Relaxed structures: CrHfCN

The C and N atoms of CrHfCN were arranged in different patterns on the sites that they share. All patterns used one cell of 16 atoms with 8 of these sites, and the atoms and the lattice relaxed.

CrHfCN (I-4m2), spin-polarized, relaxed in r2SCAN:
{"group": "I-4m2", "cell": {"a": 4.43, "c": 8.779}, "sites": [["C", "4e", 0, 0, 0.2558], ["Cr", "2b", 0, 0, 0.5], ["Cr", "2d", 0, 0.5, 0.75], ["Hf", "2a", 0, 0, 0], ["Hf", "2c", 0, 0.5, 0.25], ["N", "4f", 0, 0.5, 0.5042]]}

CrHfCN (started in I-4m2), spin-polarized, relaxed in PBEsol (doubtful: it relaxed to a cell whose proportions differ from the given one's by over 8%):
{"group": "F222", "cell": {"a": 6.185, "b": 6.188, "c": 8.644}, "sites": [["C", "8g", 0, 0, 0.2597], ["Cr", "4b", 0, 0, 0.5], ["Cr", "4c", 0.25, 0.25, 0.25], ["Hf", "4a", 0, 0, 0], ["Hf", "4d", 0.25, 0.25, 0.75], ["N", "8h", 0.25, 0.25, 0.0055]]}

CrHfCN (Imma), spin-polarized, relaxed in r2SCAN:
{"group": "Imma", "cell": {"a": 4.397, "b": 4.478, "c": 8.788}, "sites": [["C", "4e", 0, 0.25, 0.8692], ["Cr", "4e", 0, 0.25, 0.6279], ["Hf", "4e", 0, 0.25, 0.1244], ["N", "4e", 0, 0.25, 0.3774]]}

CrHfCN (Imma), spin-polarized, relaxed in PBEsol (doubtful: it relaxed to a cell whose proportions differ from the given one's by over 8%):
{"group": "Imma", "cell": {"a": 4.292, "b": 4.472, "c": 8.672}, "sites": [["C", "4e", 0, 0.25, 0.8669], ["Cr", "4e", 0, 0.25, 0.6398], ["Hf", "4e", 0, 0.25, 0.1228], ["N", "4e", 0, 0.25, 0.3773]]}

CrHfCN (Fdd2), spin-polarized, relaxed in r2SCAN:
{"group": "Fdd2", "cell": {"a": 6.261, "b": 6.262, "c": 8.829}, "sites": [["C", "8a", 0, 0, 0.2568], ["Cr", "8a", 0, 0, 0.4931], ["Hf", "8a", 0, 0, 0.001], ["N", "8a", 0, 0, 0.7491]]}

CrHfCN (Fdd2), spin-polarized, relaxed in PBEsol (doubtful: it relaxed to a cell whose proportions differ from the given one's by over 8%):
{"group": "Fdd2", "cell": {"a": 6.183, "b": 6.188, "c": 8.703}, "sites": [["C", "8a", 0, 0, 0.9894], ["Cr", "8a", 0, 0, 0.7583], ["Hf", "8a", 0, 0, 0.2501], ["N", "8a", 0, 0, 0.5023]]}

CrHfCN (P21/c), spin-polarized, relaxed in PBEsol (doubtful: it relaxed to a cell whose proportions differ from the given one's by over 8%):
{"group": "P2_1/c", "cell": {"a": 5.291, "b": 6.166, "c": 5.315, "beta": 108.05}, "sites": [["C", "4e", 0.4861, 0.63, 0.7611], ["Cr", "4e", 0.3008, 0.6161, 0.0303], ["Hf", "4e", 0.2364, 0.127, 0.9858], ["N", "4e", 0.002, 0.6197, 0.241]]}
